Relaxed structures: Ga5AlN4As2

In Ga5AlN4As2, one N atom in 12 (site 2 of 4) was replaced by C, O or Se. All runs used one cell of 36 atoms, in which the atoms and the lattice relaxed.

C substituting for N (site 2 of 4) in Ga5AlN4As2 (P3m1), 1 in 12, relaxed in r2SCAN (VASP):
{"group": "P31m", "cell": {"a": 5.917, "c": 17.363}, "sites": [["Al", "1a", 0, 0, 0.7018], ["Al", "2b", "1/3", "2/3", 0.7039], ["As", "3c", 0, 0.3333, 0.2758], ["As", "3c", 0, 0.3363, 0.6332], ["C", "1a", 0, 0, 0.4596], ["Ga", "1a", 0, 0, 0.3472], ["Ga", "1a", 0, 0, 0.99], ["Ga", "2b", "1/3", "2/3", 0.3476], ["Ga", "2b", "1/3", "2/3", 0.9895], ["Ga", "3c", 0, 0.33, 0.4903], ["Ga", "3c", 0, 0.3327, 0.8448], ["Ga", "3c", 0, 0.3343, 0.1347], ["N", "1a", 0, 0, 0.1029], ["N", "1a", 0, 0, 0.8107], ["N", "2b", "1/3", "2/3", 0.1023], ["N", "2b", "1/3", "2/3", 0.4591], ["N", "2b", "1/3", "2/3", 0.8122], ["N", "3c", 0, 0.3328, 0.9574]]}

C substituting for N (site 2 of 4) in Ga5AlN4As2 (P3m1), 1 in 12, relaxed in PBEsol (VASP):
{"group": "P31m", "cell": {"a": 5.865, "c": 17.565}, "sites": [["Al", "1a", 0, 0, 0.2949], ["Al", "2b", "1/3", "2/3", 0.2929], ["As", "3c", 0, 0.6632, 0.3681], ["As", "3c", 0, 0.6666, 0.7258], ["C", "1a", 0, 0, 0.5406], ["Ga", "1a", 0, 0, 0.01], ["Ga", "1a", 0, 0, 0.6518], ["Ga", "2b", "1/3", "2/3", 0.0106], ["Ga", "2b", "1/3", "2/3", 0.6515], ["Ga", "3c", 0, 0.6658, 0.8676], ["Ga", "3c", 0, 0.6674, 0.1538], ["Ga", "3c", 0, 0.6695, 0.511], ["N", "1a", 0, 0, 0.1876], ["N", "1a", 0, 0, 0.8977], ["N", "2b", "1/3", "2/3", 0.1862], ["N", "2b", "1/3", "2/3", 0.5411], ["N", "2b", "1/3", "2/3", 0.8984], ["N", "3c", 0, 0.6671, 0.0423]]}

O substituting for N (site 2 of 4) in Ga5AlN4As2 (P3m1), 1 in 12, relaxed in r2SCAN (VASP):
{"group": "P31m", "cell": {"a": 5.988, "c": 17.192}, "sites": [["Al", "1a", 0, 0, 0.2978], ["Al", "2b", "1/3", "2/3", 0.2978], ["As", "3c", 0, 0.6658, 0.722], ["As", "3c", 0, 0.6673, 0.3663], ["Ga", "1a", 0, 0, 0.0105], ["Ga", "1a", 0, 0, 0.6565], ["Ga", "2b", "1/3", "2/3", 0.0106], ["Ga", "2b", "1/3", "2/3", 0.6553], ["Ga", "3c", 0, 0.6517, 0.5076], ["Ga", "3c", 0, 0.6666, 0.1559], ["Ga", "3c", 0, 0.6667, 0.8653], ["N", "1a", 0, 0, 0.1889], ["N", "1a", 0, 0, 0.8964], ["N", "2b", "1/3", "2/3", 0.1887], ["N", "2b", "1/3", "2/3", 0.5414], ["N", "2b", "1/3", "2/3", 0.8965], ["N", "3c", 0, 0.6668, 0.0423], ["O", "1a", 0, 0, 0.5414]]}

O substituting for N (site 2 of 4) in Ga5AlN4As2 (P3m1), 1 in 12, relaxed in PBEsol (VASP):
{"group": "P31m", "cell": {"a": 5.921, "c": 17.408}, "sites": [["Al", "1a", 0, 0, 0.2963], ["Al", "2b", "1/3", "2/3", 0.2949], ["As", "3c", 0, 0.6656, 0.3673], ["As", "3c", 0, 0.6676, 0.7247], ["Ga", "1a", 0, 0, 0.0104], ["Ga", "1a", 0, 0, 0.6527], ["Ga", "2b", "1/3", "2/3", 0.0111], ["Ga", "2b", "1/3", "2/3", 0.6535], ["Ga", "3c", 0, 0.6537, 0.5082], ["Ga", "3c", 0, 0.6656, 0.8672], ["Ga", "3c", 0, 0.6671, 0.1549], ["N", "1a", 0, 0, 0.1881], ["N", "1a", 0, 0, 0.8974], ["N", "2b", "1/3", "2/3", 0.1867], ["N", "2b", "1/3", "2/3", 0.5417], ["N", "2b", "1/3", "2/3", 0.8983], ["N", "3c", 0, 0.6673, 0.0425], ["O", "1a", 0, 0, 0.5382]]}

Se substituting for N (site 2 of 4) in Ga5AlN4As2 (P3m1), 1 in 12, relaxed in r2SCAN (VASP):
{"group": "P31m", "cell": {"a": 6.077, "c": 17.305}, "sites": [["Al", "1a", 0, 0, 0.7008], ["Al", "2b", "1/3", "2/3", 0.7067], ["As", "3c", 0, 0.646, 0.2739], ["As", "3c", 0, 0.6608, 0.6395], ["Ga", "1a", 0, 0, 0.3171], ["Ga", "1a", 0, 0, 0.9892], ["Ga", "2b", "1/3", "2/3", 0.346], ["Ga", "2b", "1/3", "2/3", 0.9867], ["Ga", "3c", 0, 0.6042, 0.502], ["Ga", "3c", 0, 0.6623, 0.1298], ["Ga", "3c", 0, 0.6688, 0.8446], ["N", "1a", 0, 0, 0.1031], ["N", "1a", 0, 0, 0.8099], ["N", "2b", "1/3", "2/3", 0.1], ["N", "2b", "1/3", "2/3", 0.4606], ["N", "2b", "1/3", "2/3", 0.8146], ["N", "3c", 0, 0.6686, 0.9576], ["Se", "1a", 0, 0, 0.4584]]}

Se substituting for N (site 2 of 4) in Ga5AlN4As2 (P3m1), 1 in 12, relaxed in PBEsol (VASP):
{"group": "P31m", "cell": {"a": 6.037, "c": 17.393}, "sites": [["Al", "1a", 0, 0, 0.2968], ["Al", "2b", "1/3", "2/3", 0.2919], ["As", "3c", 0, 0.6439, 0.7273], ["As", "3c", 0, 0.6615, 0.362], ["Ga", "1a", 0, 0, 0.0104], ["Ga", "1a", 0, 0, 0.6835], ["Ga", "2b", "1/3", "2/3", 0.0127], ["Ga", "2b", "1/3", "2/3", 0.6538], ["Ga", "3c", 0, 0.6027, 0.4994], ["Ga", "3c", 0, 0.6626, 0.8702], ["Ga", "3c", 0, 0.6684, 0.1543], ["N", "1a", 0, 0, 0.1883], ["N", "1a", 0, 0, 0.8971], ["N", "2b", "1/3", "2/3", 0.1842], ["N", "2b", "1/3", "2/3", 0.5402], ["N", "2b", "1/3", "2/3", 0.9001], ["N", "3c", 0, 0.6684, 0.042], ["Se", "1a", 0, 0, 0.5424]]}
